Relaxed structures: Hf2Zr3Se10

Sheets with different numbers of layers were taken from layered Hf2Zr3Se10, stacked as in the bulk. Each sheet stands free in vacuum, and its atoms and in-plane lattice relaxed.

Hf2Zr3Se10 (C2/m), relaxed in HSE06+D3 (VASP):
{"group": "C2/m", "cell": {"a": 23.258, "b": 3.759, "c": 9.075, "beta": 102.95}, "sites": [["Hf", "4i", 0.2002, 0, 0.5991], ["Se", "4i", 0.017, 0, 0.7171], ["Se", "4i", 0.0833, 0.5, 0.0815], ["Se", "4i", 0.1182, 0.5, 0.5166], ["Se", "4i", 0.1836, 0, 0.8795], ["Se", "4i", 0.2177, 0, 0.3193], ["Zr", "2a", 0, 0, 0], ["Zr", "4i", 0.1002, 0.5, 0.7987]]}

Hf2Zr3Se10 (C2/m), relaxed in rVV10 (our DFT code):
{"group": "C2/m", "cell": {"a": 23.319, "b": 3.818, "c": 9.046, "beta": 104.84}, "sites": [["Hf", "4i", 0.2001, 0, 0.5996], ["Se", "4i", 0.015, 0, 0.7111], ["Se", "4i", 0.0852, 0.5, 0.0879], ["Se", "4i", 0.1159, 0.5, 0.5109], ["Se", "4i", 0.1855, 0, 0.8862], ["Se", "4i", 0.2155, 0, 0.3131], ["Zr", "2a", 0, 0, 0], ["Zr", "4i", 0.1001, 0.5, 0.7994]]}

Hf2Zr3Se10 (C2/m), relaxed in r2SCAN+D3(BJ) (our DFT code):
{"group": "C2/m", "cell": {"a": 23.156, "b": 3.777, "c": 8.997, "beta": 104.29}, "sites": [["Hf", "4i", 0.2001, 0, 0.5992], ["Se", "4i", 0.0159, 0, 0.7139], ["Se", "4i", 0.0843, 0.5, 0.0847], ["Se", "4i", 0.1171, 0.5, 0.5134], ["Se", "4i", 0.1846, 0, 0.8828], ["Se", "4i", 0.2166, 0, 0.3161], ["Zr", "2a", 0, 0, 0], ["Zr", "4i", 0.1001, 0.5, 0.7989]]}

Hf2Zr3Se10 (C2/m), relaxed in r2SCAN+D3(BJ)-ATM (our DFT code):
{"group": "C2/m", "cell": {"a": 23.223, "b": 3.782, "c": 9.031, "beta": 104.01}, "sites": [["Hf", "4i", 0.2001, 0, 0.5992], ["Se", "4i", 0.0163, 0, 0.7149], ["Se", "4i", 0.0839, 0.5, 0.0836], ["Se", "4i", 0.1174, 0.5, 0.5144], ["Se", "4i", 0.1843, 0, 0.8817], ["Se", "4i", 0.217, 0, 0.3171], ["Zr", "2a", 0, 0, 0], ["Zr", "4i", 0.1001, 0.5, 0.7988]]}

A sheet of Hf2Zr3Se10 (C2/m), 1 layer, relaxed in HSE06+D3 (VASP):
15
Lattice="16.4112 0.0026 0 -0.4327 3.741 0 0 0 16.2023" pbc="T T F"
Se 4.348 0.503 6.546
Se 10.764 1.245 6.536
Se 0.875 1.997 6.535
Se 13.815 3.493 6.526
Se 7.336 2.744 6.551
Zr 0 0 8.101
Hf 6.488 0.75 8.108
Zr 12.942 1.497 8.091
Zr 3.037 2.247 8.111
Hf 9.49 2.993 8.094
Se 2.163 0.25 9.676
Se 8.643 1 9.651
Se 15.103 1.747 9.667
Se 5.214 2.499 9.666
Se 11.631 3.241 9.657

A sheet of Hf2Zr3Se10 (C2/m), 1 layer, relaxed in rVV10 (our DFT code):
15
Lattice="16.591 -0.01 0 -0.4403 3.8068 0 0 0 16.2023" pbc="T T F"
Se 4.385 0.507 6.521
Se 10.884 1.259 6.51
Se 0.877 2.03 6.511
Se 7.411 2.786 6.524
Se 13.962 3.544 6.501
Zr 0 0 8.101
Hf 6.554 0.758 8.107
Zr 13.088 1.514 8.091
Zr 3.063 2.283 8.112
Hf 9.596 3.039 8.095
Se 2.188 0.253 9.701
Se 8.74 1.011 9.678
Se 15.273 1.767 9.691
Se 5.266 2.538 9.692
Se 11.766 3.29 9.681

A sheet of Hf2Zr3Se10 (C2/m), 1 layer, relaxed in r2SCAN+D3(BJ) (our DFT code):
15
Lattice="16.4553 -0.007 0 -0.436 3.7701 0 0 0 16.2023" pbc="T T F"
Se 4.355 0.504 6.55
Se 10.791 1.248 6.538
Se 0.873 2.011 6.539
Se 13.849 3.512 6.529
Se 7.351 2.76 6.554
Zr 0 0 8.101
Hf 6.504 0.752 8.108
Zr 12.977 1.501 8.09
Zr 3.042 2.262 8.112
Hf 9.515 3.011 8.094
Se 8.668 1.003 9.649
Se 2.171 0.251 9.674
Se 15.146 1.752 9.663
Se 5.228 2.515 9.664
Se 11.664 3.259 9.653

A sheet of Hf2Zr3Se10 (C2/m), 1 layer, relaxed in r2SCAN+D3(BJ)-ATM (our DFT code):
15
Lattice="16.4601 -0.0069 0 -0.4362 3.771 0 0 0 16.2023" pbc="T T F"
Se 10.795 1.249 6.539
Se 0.873 2.012 6.54
Se 13.853 3.513 6.529
Se 4.356 0.504 6.55
Se 7.353 2.761 6.554
Zr 0 0 8.101
Hf 6.506 0.752 8.108
Zr 12.981 1.501 8.09
Zr 3.043 2.263 8.112
Hf 9.518 3.012 8.094
Se 8.671 1.003 9.648
Se 2.171 0.251 9.673
Se 15.151 1.752 9.663
Se 5.229 2.516 9.663
Se 11.668 3.26 9.652

A sheet of Hf2Zr3Se10 (C2/m), 2 layers, relaxed in HSE06+D3 (VASP):
30
Lattice="16.394 0.0036 0 -0.432 3.7367 0 0 0 22.4011" pbc="T T F"
Se 4.364 0.506 6.475
Se 10.771 1.247 6.471
Se 0.893 1.998 6.464
Se 7.348 2.745 6.485
Se 13.818 3.493 6.457
Zr 0.018 0.003 8.032
Hf 6.5 0.753 8.041
Zr 12.948 1.499 8.027
Zr 3.052 2.247 8.041
Hf 9.5 2.994 8.031
Se 2.18 0.254 9.605
Se 8.651 1.002 9.586
Se 15.108 1.749 9.598
Se 5.226 2.499 9.597
Se 11.638 3.241 9.591
Se 4.333 0.502 12.796
Se 10.836 1.254 12.81
Se 0.855 1.993 12.804
Se 7.367 2.746 12.804
Se 13.824 3.493 12.815
Hf 0.013 0.002 14.36
Zr 6.494 0.752 14.369
Hf 12.975 1.502 14.37
Zr 3.029 2.245 14.36
Zr 9.527 2.996 14.375
Se 2.149 0.249 15.926
Se 8.657 1.003 15.944
Se 15.127 1.751 15.916
Se 5.188 2.494 15.937
Se 11.704 3.248 15.93

A sheet of Hf2Zr3Se10 (C2/m), 2 layers, relaxed in rVV10 (our DFT code):
30
Lattice="16.5839 -0.0138 0 -0.441 3.8049 0 0 0 22.4011" pbc="T T F"
Se 4.401 0.511 6.518
Se 10.895 1.261 6.517
Se 0.891 2.033 6.508
Se 7.426 2.787 6.527
Se 13.969 3.544 6.505
Zr 0.016 0.003 8.101
Hf 6.567 0.759 8.107
Zr 13.101 1.51 8.1
Zr 3.076 2.286 8.108
Hf 9.61 3.038 8.103
Se 2.205 0.255 9.702
Se 8.749 1.011 9.686
Se 15.286 1.765 9.697
Se 5.277 2.537 9.694
Se 11.778 3.289 9.692
Se 4.382 0.507 12.699
Se 10.953 1.265 12.709
Se 0.87 2.03 12.707
Se 7.444 2.788 12.704
Se 13.981 3.542 12.715
Hf 0.02 0.003 14.294
Zr 6.571 0.76 14.3
Hf 13.121 1.515 14.298
Zr 3.071 2.282 14.293
Zr 9.629 3.043 14.302
Se 2.187 0.252 15.883
Se 8.762 1.01 15.896
Se 15.305 1.766 15.874
Se 5.255 2.534 15.893
Se 11.835 3.292 15.884

A sheet of Hf2Zr3Se10 (C2/m), 2 layers, relaxed in r2SCAN+D3(BJ) (our DFT code):
30
Lattice="16.4366 -0.0104 0 -0.4363 3.7655 0 0 0 22.4011" pbc="T T F"
Se 4.368 0.507 6.546
Se 10.795 1.249 6.542
Se 0.888 2.013 6.535
Se 13.846 3.509 6.529
Se 7.361 2.76 6.554
Zr 0.017 0.003 8.099
Hf 6.513 0.753 8.107
Zr 12.981 1.499 8.095
Zr 3.054 2.263 8.109
Hf 9.522 3.009 8.098
Se 2.186 0.253 9.671
Se 8.673 1.003 9.652
Se 15.148 1.75 9.663
Se 5.236 2.513 9.663
Se 11.668 3.256 9.657
Se 4.344 0.503 12.73
Se 10.861 1.255 12.744
Se 0.857 2.008 12.738
Se 7.381 2.761 12.738
Se 13.856 3.508 12.749
Hf 0.016 0.002 14.294
Zr 6.512 0.752 14.302
Hf 13.008 1.502 14.303
Zr 3.039 2.259 14.292
Zr 9.549 3.012 14.306
Se 15.169 1.751 15.847
Se 2.161 0.249 15.855
Se 8.683 1.002 15.873
Se 5.205 2.509 15.867
Se 11.734 3.262 15.86

A sheet of Hf2Zr3Se10 (C2/m), 2 layers, relaxed in r2SCAN+D3(BJ)-ATM (our DFT code):
30
Lattice="16.4501 -0.0102 0 -0.4366 3.7685 0 0 0 22.4011" pbc="T T F"
Se 4.371 0.507 6.53
Se 10.805 1.25 6.525
Se 0.888 2.014 6.52
Se 7.367 2.762 6.538
Se 13.858 3.512 6.514
Zr 0.017 0.003 8.084
Hf 6.518 0.754 8.09
Zr 12.991 1.5 8.079
Zr 3.056 2.265 8.092
Hf 9.53 3.011 8.081
Se 8.68 1.004 9.634
Se 15.16 1.751 9.647
Se 5.241 2.515 9.645
Se 11.678 3.259 9.64
Se 2.188 0.253 9.654
Se 4.347 0.503 12.747
Se 10.87 1.256 12.761
Se 0.857 2.01 12.756
Se 7.388 2.763 12.754
Se 13.868 3.511 12.767
Hf 0.016 0.002 14.311
Zr 6.518 0.753 14.317
Hf 13.018 1.503 14.32
Zr 3.041 2.26 14.309
Zr 9.556 3.014 14.322
Se 2.163 0.249 15.871
Se 8.69 1.002 15.888
Se 15.181 1.753 15.864
Se 5.209 2.51 15.881
Se 11.743 3.264 15.876
